Relaxed structures: In3AlP2As2

The Al and In atoms of In3AlP2As2 were arranged in different patterns on the sites that they share. All patterns used one cell of 16 atoms with 8 of these sites, and the atoms and the lattice relaxed.

In3AlP2As2 (Fmm2), Amm2 order with 50% unlike pairs, relaxed in r2SCAN (VASP):
{"group": "Fmm2", "cell": {"a": 8.318, "b": 8.351, "c": 11.766}, "sites": [["Al", "4a", 0, 0, 0.1302], ["As", "8c", 0, 0.2359, 0.0057], ["In", "4a", 0, 0, 0.6275], ["In", "8b", 0.25, 0.25, 0.3708], ["P", "8d", 0.237, 0, 0.2447]]}

In3AlP2As2 (Fmm2), Amm2 order with 50% unlike pairs, relaxed in PBEsol (VASP):
{"group": "Fmm2", "cell": {"a": 8.296, "b": 8.329, "c": 11.732}, "sites": [["Al", "4a", 0, 0, 0.1306], ["As", "8c", 0, 0.2365, 0.0054], ["In", "4a", 0, 0, 0.6276], ["In", "8b", 0.25, 0.25, 0.3706], ["P", "8d", 0.2379, 0, 0.2449]]}

In3AlP2As2 (Pmm2), Pm order, relaxed in r2SCAN (VASP):
{"group": "Pmm2", "cell": {"a": 4.169, "b": 8.323, "c": 5.892}, "sites": [["Al", "1a", 0, 0, 0.7603], ["As", "1c", 0.5, 0, 0.5315], ["As", "1d", 0.5, 0.5, 0.4898], ["In", "1b", 0, 0.5, 0.7564], ["In", "2h", 0.5, 0.24, 0.2419], ["P", "2g", 0, 0.2364, 0.9891]]}

In3AlP2As2 (Pmm2), Pm order, relaxed in PBEsol (VASP):
{"group": "Pmm2", "cell": {"a": 4.16, "b": 8.301, "c": 5.871}, "sites": [["Al", "1a", 0, 0, 0.7604], ["As", "1c", 0.5, 0, 0.5306], ["As", "1d", 0.5, 0.5, 0.4901], ["In", "1b", 0, 0.5, 0.7569], ["In", "2h", 0.5, 0.2402, 0.2414], ["P", "2g", 0, 0.2372, 0.9896]]}

In3AlP2As2 (Amm2), Amm2 order with 42% unlike pairs, relaxed in r2SCAN (VASP):
{"group": "Amm2", "cell": {"a": 4.174, "b": 8.321, "c": 11.792}, "sites": [["Al", "2a", 0, 0, 0.629], ["As", "2b", 0.5, 0, 0.0002], ["As", "2b", 0.5, 0, 0.5108], ["In", "2a", 0, 0, 0.1296], ["In", "4e", 0.5, 0.2489, 0.3707], ["P", "4d", 0, 0.2386, 0.7445]]}

In3AlP2As2 (Amm2), Amm2 order with 42% unlike pairs, relaxed in PBEsol (VASP):
{"group": "Amm2", "cell": {"a": 4.165, "b": 8.299, "c": 11.751}, "sites": [["Al", "2a", 0, 0, 0.629], ["As", "2b", 0.5, 0, 0.0002], ["As", "2b", 0.5, 0, 0.5104], ["In", "2a", 0, 0, 0.1298], ["In", "4e", 0.5, 0.2487, 0.3705], ["P", "4d", 0, 0.2392, 0.7448]]}
